Relaxed structures: Li2InGaTe4

In Li2InGaTe4, every In atom was replaced by Sc, Y or Tl. Each began in the structure of Li2InGaTe4, and the atoms and the lattice relaxed within its symmetry.

Li2InGaTe4 (I-4), relaxed in r2SCAN+D3(BJ) (our DFT code):
{"group": "I-4", "cell": {"a": 6.369, "c": 12.204}, "sites": [["Ga", "2c", 0, 0.5, 0.25], ["In", "2b", 0, 0, 0.5], ["Li", "2a", 0, 0, 0], ["Li", "2d", 0, 0.5, 0.75], ["Te", "8g", 0.2361, 0.2532, 0.1301]]}

Li2InGaTe4 (I-4), relaxed in LDA (SIESTA):
{"group": "I-4", "cell": {"a": 6.274, "c": 12.139}, "sites": [["Ga", "2c", 0, 0.5, 0.25], ["In", "2b", 0, 0, 0.5], ["Li", "2a", 0, 0, 0], ["Li", "2d", 0, 0.5, 0.75], ["Te", "8g", 0.2365, 0.2481, 0.13]]}

Li2ScGaTe4 (I-4), relaxed in PBEsol (our DFT code):
{"group": "I-4", "cell": {"a": 6.363, "c": 12.298}, "sites": [["Ga", "2c", 0, 0.5, 0.25], ["Li", "2a", 0, 0, 0], ["Li", "2d", 0, 0.5, 0.75], ["Sc", "2b", 0, 0, 0.5], ["Te", "8g", 0.2368, 0.2578, 0.1283]]}

Li2ScGaTe4 (I-4), relaxed in SCAN+rVV10 (VASP):
{"group": "I-4", "cell": {"a": 6.386, "c": 12.36}, "sites": [["Ga", "2c", 0, 0.5, 0.25], ["Li", "2a", 0, 0, 0], ["Li", "2d", 0, 0.5, 0.75], ["Sc", "2b", 0, 0, 0.5], ["Te", "8g", 0.2361, 0.258, 0.1287]]}

Li2ScGaTe4 (I-4), relaxed in LDA (SIESTA):
{"group": "I-4", "cell": {"a": 6.277, "c": 12.21}, "sites": [["Ga", "2c", 0, 0.5, 0.25], ["Li", "2a", 0, 0, 0], ["Li", "2d", 0, 0.5, 0.75], ["Sc", "2b", 0, 0, 0.5], ["Te", "8g", 0.2378, 0.2541, 0.1279]]}

Li2YGaTe4 (I-4), relaxed in PBEsol (our DFT code):
{"group": "I-4", "cell": {"a": 6.405, "c": 12.71}, "sites": [["Ga", "2c", 0, 0.5, 0.25], ["Li", "2a", 0, 0, 0], ["Li", "2d", 0, 0.5, 0.75], ["Te", "8g", 0.2255, 0.2479, 0.1331], ["Y", "2b", 0, 0, 0.5]]}

Li2YGaTe4 (I-4), relaxed in SCAN+rVV10 (VASP):
{"group": "I-4", "cell": {"a": 6.454, "c": 12.733}, "sites": [["Ga", "2c", 0, 0.5, 0.25], ["Li", "2a", 0, 0, 0], ["Li", "2d", 0, 0.5, 0.75], ["Te", "8g", 0.2246, 0.2489, 0.1332], ["Y", "2b", 0, 0, 0.5]]}

Li2YGaTe4 (I-4), relaxed in LDA (SIESTA):
{"group": "I-4", "cell": {"a": 6.312, "c": 12.63}, "sites": [["Ga", "2c", 0, 0.5, 0.25], ["Li", "2a", 0, 0, 0], ["Li", "2d", 0, 0.5, 0.75], ["Te", "8g", 0.2268, 0.2441, 0.1328], ["Y", "2b", 0, 0, 0.5]]}

Li2TlGaTe4 (I-4), relaxed in r2SCAN+D3(BJ) (our DFT code):
{"group": "I-4", "cell": {"a": 6.376, "c": 12.371}, "sites": [["Ga", "2c", 0, 0.5, 0.25], ["Li", "2a", 0, 0, 0], ["Li", "2d", 0, 0.5, 0.75], ["Te", "8g", 0.2311, 0.2485, 0.1324], ["Tl", "2b", 0, 0, 0.5]]}

Li2TlGaTe4 (I-4), relaxed in SCAN+rVV10 (VASP):
{"group": "I-4", "cell": {"a": 6.376, "c": 12.338}, "sites": [["Ga", "2c", 0, 0.5, 0.25], ["Li", "2a", 0, 0, 0], ["Li", "2d", 0, 0.5, 0.75], ["Te", "8g", 0.2326, 0.2498, 0.1318], ["Tl", "2b", 0, 0, 0.5]]}

Li2TlGaTe4 (I-4), relaxed in LDA (SIESTA):
{"group": "I-4", "cell": {"a": 6.279, "c": 12.327}, "sites": [["Ga", "2c", 0, 0.5, 0.25], ["Li", "2a", 0, 0, 0], ["Li", "2d", 0, 0.5, 0.75], ["Te", "8g", 0.2311, 0.2429, 0.1325], ["Tl", "2b", 0, 0, 0.5]]}
